Relaxed structures: SnPtS3Se

In SnPtS3Se, every Sn atom was replaced by V, Zr or W. Each began in the structure of SnPtS3Se, and the atoms and the lattice relaxed within its symmetry.

SnPtS3Se (Pm), relaxed in r2SCAN+rVV10 (VASP):
{"group": "Pm", "cell": {"a": 5.665, "b": 3.659, "c": 6.297, "beta": 90.14}, "sites": [["Pt", "1b", 0.9967, 0.5, 0.5024], ["S", "1a", 0.7677, 0, 0.6478], ["S", "1b", 0.2407, 0.5, 0.813], ["S", "1b", 0.7536, 0.5, 0.188], ["Se", "1a", 0.2472, 0, 0.3531], ["Sn", "1a", 0.9941, 0, 0.9958]]}

SnPtS3Se (Pm), relaxed in rev-vdW-DF2 (VASP):
{"group": "Pm", "cell": {"a": 5.486, "b": 3.695, "c": 6.354, "beta": 90.11}, "sites": [["Pt", "1b", 0.9961, 0.5, 0.5024], ["S", "1a", 0.7599, 0, 0.6469], ["S", "1b", 0.25, 0.5, 0.8112], ["S", "1b", 0.7436, 0.5, 0.1898], ["Se", "1a", 0.2559, 0, 0.354], ["Sn", "1a", 0.9944, 0, 0.9956]]}

VPtS3Se (Pm), spin-polarized, relaxed in rev-vdW-DF2 (VASP):
{"group": "Pm", "cell": {"a": 5.622, "b": 3.458, "c": 5.8, "beta": 91.96}, "sites": [["Pt", "1b", 0.9946, 0.5, 0.471], ["S", "1a", 0.721, 0, 0.3228], ["S", "1b", 0.2632, 0.5, 0.1513], ["S", "1b", 0.7855, 0.5, 0.8274], ["Se", "1a", 0.2426, 0, 0.6762], ["V", "1a", 0.9932, 0, 0.0514]]}

ZrPtS3Se (Pm), relaxed in rev-vdW-DF2 (VASP):
{"group": "Pm", "cell": {"a": 5.842, "b": 3.647, "c": 5.977, "beta": 94.0}, "sites": [["Pt", "1b", 0.9932, 0.5, 0.4753], ["S", "1a", 0.7302, 0, 0.3426], ["S", "1b", 0.2694, 0.5, 0.1805], ["S", "1b", 0.771, 0.5, 0.8031], ["Se", "1a", 0.2406, 0, 0.6545], ["Zr", "1a", 0.9955, 0, 0.0439]]}

WPtS3Se (Pm), unstable to distortion according to a learned potential, relaxed in rev-vdW-DF2 (VASP):
{"group": "Pm", "cell": {"a": 5.869, "b": 3.334, "c": 6.025, "beta": 91.12}, "sites": [["Pt", "1b", 0.9923, 0.5, 0.4673], ["S", "1a", 0.7208, 0, 0.3316], ["S", "1b", 0.2696, 0.5, 0.1426], ["S", "1b", 0.7914, 0.5, 0.8305], ["Se", "1a", 0.2413, 0, 0.6747], ["W", "1a", 0.9845, 0, 0.0533]]}

VPtS3Se (Pm), held on the lattice of SnPtS3Se, spin-polarized, relaxed in r2SCAN+rVV10 (VASP):
{"group": "Pm", "cell": {"a": 5.668, "b": 3.659, "c": 6.297, "beta": 90.13}, "sites": [["Pt", "1b", 0.9965, 0.5, 0.5052], ["S", "1a", 0.775, 0, 0.6617], ["S", "1b", 0.217, 0.5, 0.8339], ["S", "1b", 0.7833, 0.5, 0.171], ["Se", "1a", 0.2382, 0, 0.3392], ["V", "1a", 0.9899, 0, 0.989]]}

VPtS3Se (Pm), held on the lattice of SnPtS3Se, spin-polarized, relaxed in rev-vdW-DF2 (VASP):
{"group": "Pm", "cell": {"a": 5.49, "b": 3.695, "c": 6.354, "beta": 90.14}, "sites": [["Pt", "1b", 0.9972, 0.5, 0.5107], ["S", "1a", 0.7591, 0, 0.6655], ["S", "1b", 0.2317, 0.5, 0.8405], ["S", "1b", 0.7881, 0.5, 0.1723], ["Se", "1a", 0.2394, 0, 0.3368], ["V", "1a", 0.9845, 0, 0.9743]]}
